Monoclinic Cd2Mg3HgZn2S8 from first principles

This crystal was modelled from CdHg2ZnS4 (I-42m) by rearranging the Zn and Hg atoms into a pattern of space group I-4, then replacing 75% of the Hg by Mg in an ordered pattern.

How was it computed?
Structure relaxed by r2SCAN in the program VASP. Also run on that structure: the hybrid HSE06 (VASP). Relaxed separately: PBEsol (VASP).

Computing times, on virtual CPUs of a shared AMD EPYC server
Method | k-points | One run
r2SCAN (VASP) | 4×4×3 | 3.4 min on 8 CPUs
PBEsol (VASP) | 4×4×3 | 2.9 min on 2 CPUs
HSE06 (VASP) | 2×2×2 | 2.1 min on 16 CPUs
One run is the wall time to compute the 16-atom cell from scratch, at fixed geometry with those k-points, plus any analysis of its bands, orbitals and charges, which differs between methods.

Spin-orbit coupling is left out of the properties listed below, though the crystal holds Hg. The formation energy's elemental references include the S8 molecule.

Where are the atoms?
data_Cd2Mg3HgZn2S8
_symmetry_space_group_name_H-M 'C2'
_symmetry_Int_Tables_number 5
_cell_length_a 8.036
_cell_length_b 11.316
_cell_length_c 8.037
_cell_angle_alpha 90
_cell_angle_beta 90.02
_cell_angle_gamma 90
loop_
_atom_site_label
_atom_site_fract_x
_atom_site_fract_y
_atom_site_fract_z
S1 0.2584 0.8826 0.0092
S2 0.2672 0.3762 0.5066
S3 0.0084 0.6231 0.2321
S4 0.0075 0.1179 0.7427
Mg1 0.2476 0.2501 0.7511
Cd1 0.2483 0.25 0.2463
Zn1 0 0.4992 0
Zn2 0 0.0011 0.5
Mg2 0 0.9993 0
Hg1 0 0.5007 0.5

What is known of its stability?
At 0 K, the machine-learned potential PET-OMAD-S finds no imaginary vibration in a supercell of 64 atoms.

What does the calculation predict?
Property | Method and value
Band gap (eV) | r2SCAN gives 2.14, HSE06 gives 2.77, PBEsol gives 1.63
Formation energy (eV/atom) | r2SCAN gives −1.081, PBEsol gives −0.903
Volume per atom (Å³) | r2SCAN gives 22.84, PBEsol gives 22.51
Harmonic-mean electron mass (m_e) | r2SCAN gives 0.214, PBEsol gives 0.176

In r2SCAN the gap is direct in this ordered cell; the valence edge is mainly S p; the conduction edge is mainly S s and Hg s.